Relaxed structures: BaSrTi2O6

In BaSrTi2O6, a fraction x of the Ti atoms was replaced by Hf. Every composition used one cell of 10 atoms with 2 of these sites, and the atoms and the lattice relaxed.

BaSrTi2O6 (P4/mmm), unstable to distortion according to a learned potential, relaxed in PBEsol (VASP):
{"group": "P4/mmm", "cell": {"a": 5.576, "c": 3.937}, "sites": [["Ba", "1d", 0.5, 0.5, 0.5], ["O", "2e", 0, 0.5, 0.5], ["O", "4j", 0.246, 0.246, 0], ["Sr", "1b", 0, 0, 0.5], ["Ti", "2f", 0, 0.5, 0]]}

BaSrHf2O6 (P4/mmm), relaxed in PBEsol (VASP):
{"group": "P4/mmm", "cell": {"a": 5.835, "c": 4.124}, "sites": [["Ba", "1d", 0.5, 0.5, 0.5], ["Hf", "2f", 0, 0.5, 0], ["O", "2e", 0, 0.5, 0.5], ["O", "4j", 0.2469, 0.2469, 0], ["Sr", "1b", 0, 0, 0.5]]}
